Relaxed structures: YGaGe

Films of YGaGe with (11-20) faces were cut to different thicknesses. Each has the bulk's composition, and bare surfaces. Indices refer to the conventional cell of the ordered crystal (P3m1). The in-plane lattice was held at the bulk's, and all atoms relaxed.

YGaGe (P3m1), relaxed in PBEsol:
{"group": "P3m1", "cell": {"a": 4.109, "c": 4.159}, "sites": [["Ga", "1b", "1/3", "2/3", 0.4108], ["Ge", "1c", "2/3", "1/3", 0.5774], ["Y", "1a", 0, 0, 0.0019]]}

YGaGe (P3m1), relaxed in r2SCAN+D3(BJ)-ATM:
{"group": "P3m1", "cell": {"a": 4.093, "c": 4.287}, "sites": [["Ga", "1b", "1/3", "2/3", 0.4074], ["Ge", "1c", "2/3", "1/3", 0.5805], ["Y", "1a", 0, 0, 0.0022]]}

The (11-20) surface of YGaGe (P3m1), 4.1 Å film, relaxed in r2SCAN:
6
Lattice="4.326 0 0 0 7.1065 0 0 0 15.0546" pbc="T T F"
Ga 2.177 1.209 6.212
Ge 2.177 5.816 6.535
Y 0.014 3.635 6.82
Y 0.014 0.082 8.235
Ge 2.177 2.262 8.52
Ga 2.177 4.762 8.843

The (11-20) surface of YGaGe (P3m1), 4.1 Å film, relaxed in PBEsol:
6
Lattice="4.159 0 0 0 7.1173 0 0 0 15.0546" pbc="T T F"
Ga 2.093 1.22 6.204
Ge 2.093 5.82 6.534
Y 0.014 3.636 6.814
Y 0.014 0.077 8.24
Ge 2.093 2.261 8.521
Ga 2.093 4.778 8.851

The (11-20) surface of YGaGe (P3m1), 4.1 Å film, relaxed in r2SCAN+D3(BJ)-ATM:
6
Lattice="4.2872 0 0 0 7.0892 0 0 0 15.0546" pbc="T T F"
Ga 2.158 1.208 6.212
Ge 2.158 5.802 6.532
Y 0.014 3.624 6.801
Y 0.014 0.079 8.253
Ge 2.158 2.257 8.522
Ga 2.158 4.753 8.843

The (11-20) surface of YGaGe (P3m1), 6.2 Å film, relaxed in r2SCAN (doubtful: the cell's symmetry or starting geometry may have kept it from a lower structure):
9
Lattice="4.326 0 0 0 7.1065 0 0 0 17.1092" pbc="T T F"
Ga 2.181 1.243 6.21
Ge 2.176 5.834 6.346
Y 0.013 3.648 6.592
Ge 2.174 2.266 8.555
Ga 2.177 4.772 8.555
Y 0.015 7.044 8.555
Y 0.013 3.648 10.518
Ge 2.176 5.834 10.763
Ga 2.181 1.243 10.899

The (11-20) surface of YGaGe (P3m1), 6.2 Å film, relaxed in PBEsol:
9
Lattice="4.159 0 0 0 7.1173 0 0 0 17.1092" pbc="T T F"
Ga 2.095 1.246 6.213
Ge 2.093 5.847 6.35
Y 0.013 3.638 6.611
Ge 2.092 2.279 8.555
Ga 2.093 4.785 8.555
Y 0.014 7.061 8.555
Y 0.013 3.638 10.498
Ge 2.093 5.847 10.759
Ga 2.095 1.246 10.896

The (11-20) surface of YGaGe (P3m1), 6.2 Å film, relaxed in r2SCAN+D3(BJ)-ATM (doubtful: the cell's symmetry or starting geometry may have kept it from a lower structure):
9
Lattice="4.2872 0 0 0 7.0892 0 0 0 17.1092" pbc="T T F"
Ga 2.164 1.242 6.212
Ge 2.156 5.822 6.351
Y 0.013 3.634 6.585
Ge 2.152 2.261 8.555
Ga 2.157 4.759 8.555
Y 0.015 7.031 8.555
Y 0.013 3.634 10.525
Ge 2.156 5.822 10.758
Ga 2.164 1.242 10.898

The (11-20) surface of YGaGe (P3m1), 8.2 Å film, relaxed in r2SCAN:
12
Lattice="4.326 0 0 0 7.1065 0 0 0 19.1638" pbc="T T F"
Ga 2.177 1.271 6.049
Ge 2.177 5.832 6.386
Y 0.014 3.666 6.609
Ge 2.178 2.286 8.398
Y 0.014 7.063 8.445
Ga 2.177 4.754 8.591
Ga 2.177 1.2 10.572
Y 0.014 3.51 10.719
Ge 2.178 5.84 10.766
Y 0.014 0.113 12.555
Ge 2.177 2.279 12.777
Ga 2.177 4.825 13.115

The (11-20) surface of YGaGe (P3m1), 8.2 Å film, relaxed in PBEsol:
12
Lattice="4.159 0 0 0 7.1173 0 0 0 19.1638" pbc="T T F"
Ga 2.094 1.272 6.055
Ge 2.093 5.847 6.398
Y 0.014 3.661 6.621
Ge 2.093 2.295 8.402
Y 0.014 7.073 8.478
Ga 2.093 4.762 8.595
Ga 2.093 1.203 10.569
Y 0.014 3.515 10.686
Ge 2.093 5.854 10.762
Y 0.014 0.103 12.543
Ge 2.093 2.288 12.765
Ga 2.094 4.831 13.108

The (11-20) surface of YGaGe (P3m1), 8.2 Å film, relaxed in r2SCAN+D3(BJ)-ATM:
12
Lattice="4.2872 0 0 0 7.0892 0 0 0 19.1638" pbc="T T F"
Ga 2.157 1.268 6.059
Ge 2.158 5.821 6.391
Y 0.014 3.653 6.606
Ge 2.158 2.281 8.404
Y 0.014 7.047 8.453
Ga 2.158 4.742 8.591
Ga 2.158 1.197 10.573
Y 0.014 3.502 10.71
Ge 2.158 5.826 10.76
Y 0.014 0.109 12.558
Ge 2.158 2.276 12.773
Ga 2.157 4.813 13.105

The (11-20) surface of YGaGe (P3m1), 10.3 Å film, relaxed in r2SCAN (doubtful: the cell's symmetry or starting geometry may have kept it from a lower structure):
15
Lattice="4.326 0 0 0 7.1065 0 0 0 21.2184" pbc="T T F"
Ga 2.183 1.263 6.075
Ge 2.178 5.838 6.327
Y 0.011 3.661 6.604
Ge 2.171 2.28 8.416
Ga 2.175 4.747 8.509
Y 0.014 7.059 8.462
Ga 2.191 1.235 10.609
Y 0.015 3.551 10.609
Ge 2.175 5.925 10.609
Ga 2.175 4.747 12.71
Ge 2.171 2.28 12.803
Y 0.014 7.059 12.756
Y 0.011 3.661 14.614
Ge 2.178 5.838 14.892
Ga 2.183 1.263 15.144

The (11-20) surface of YGaGe (P3m1), 10.3 Å film, relaxed in PBEsol:
15
Lattice="4.159 0 0 0 7.1173 0 0 0 21.2184" pbc="T T F"
Ga 2.093 1.265 6.084
Ge 2.094 5.849 6.342
Y 0.013 3.644 6.621
Ge 2.094 2.29 8.42
Ga 2.091 4.755 8.518
Y 0.014 7.079 8.488
Ga 2.092 1.238 10.609
Y 0.014 3.556 10.609
Ge 2.098 5.94 10.609
Ga 2.091 4.755 12.701
Y 0.014 7.079 12.731
Ge 2.094 2.29 12.798
Y 0.013 3.644 14.597
Ge 2.094 5.849 14.877
Ga 2.093 1.265 15.135

The (11-20) surface of YGaGe (P3m1), 10.3 Å film, relaxed in r2SCAN+D3(BJ)-ATM (doubtful: the cell's symmetry or starting geometry may have kept it from a lower structure):
15
Lattice="4.2872 0 0 0 7.0892 0 0 0 21.2184" pbc="T T F"
Ga 2.173 1.261 6.085
Ge 2.151 5.827 6.336
Y 0.01 3.646 6.605
Ge 2.137 2.275 8.423
Ga 2.17 4.735 8.513
Y 0.013 7.044 8.472
Ga 2.201 1.229 10.609
Y 0.015 3.541 10.609
Ge 2.123 5.909 10.609
Ga 2.17 4.735 12.705
Y 0.013 7.044 12.747
Ge 2.137 2.275 12.795
Y 0.01 3.646 14.614
Ge 2.151 5.827 14.882
Ga 2.173 1.261 15.133
